Relaxed structures: InGa3O6

The amount of Zn in InGa3O6 was varied, by putting it in place of one Ga atom (site 2 of 3) in cells of 40 and 20 atoms. In each cell the atoms and the lattice relaxed.

Zn substituting for Ga (site 2 of 3) in InGa3O6 (R3), 8.33% Zn, spin-polarized, relaxed in PBEsol (VASP):
{"group": "R3", "cell": {"a": 10.284, "c": 13.692}, "sites": [["Ga", "3a", 0, 0, 0.3558], ["Ga", "3a", 0, 0, 0.8522], ["Ga", "9b", 0.0001, 0.5002, 0.1456], ["Ga", "9b", 0.0005, 0.4998, 0.8518], ["Ga", "9b", 0.0012, 0.5004, 0.3576], ["In", "3a", 0, 0, 0.636], ["In", "9b", 0.0009, 0.4996, 0.6366], ["O", "9b", 0.0023, 0.1562, 0.7536], ["O", "9b", 0.0038, 0.6582, 0.7541], ["O", "9b", 0.0104, 0.1862, 0.0864], ["O", "9b", 0.0137, 0.8169, 0.5822], ["O", "9b", 0.0145, 0.3166, 0.5819], ["O", "9b", 0.017, 0.862, 0.2516], ["O", "9b", 0.1704, 0.4922, 0.0869], ["O", "9b", 0.1807, 0.1504, 0.916], ["Zn", "3a", 0, 0, 0.1428]]}

Zn substituting for Ga (site 2 of 3) in InGa3O6 (R3), 16.7% Zn, spin-polarized, relaxed in PBEsol (VASP):
20
Lattice="2.5741 -4.4584 0 2.5741 4.4584 0 -2.5741 -1.4861 9.154" pbc="T T T"
In 2.574 -1.486 0.408
O 1.504 -3.137 1.116
O 1.679 0.266 1.116
O 1.965 2.871 1.116
Ga 0 0 2.052
Zn 2.574 1.486 2.608
O 0.853 -1.319 3.39
O 3.58 -0.079 3.39
O 0.716 1.398 3.39
Ga 2.574 -1.486 4.251
In 0 0 5.001
O 1.705 -2.702 5.745
O -1.086 -1.631 5.745
O 1.955 -0.125 5.745
Ga 0 -2.972 6.607
Ga 2.574 -1.486 7.158
O 0.83 -4.347 7.956
O 0.775 -1.567 7.956
O 0.969 1.455 7.956
Ga 0 0 8.834
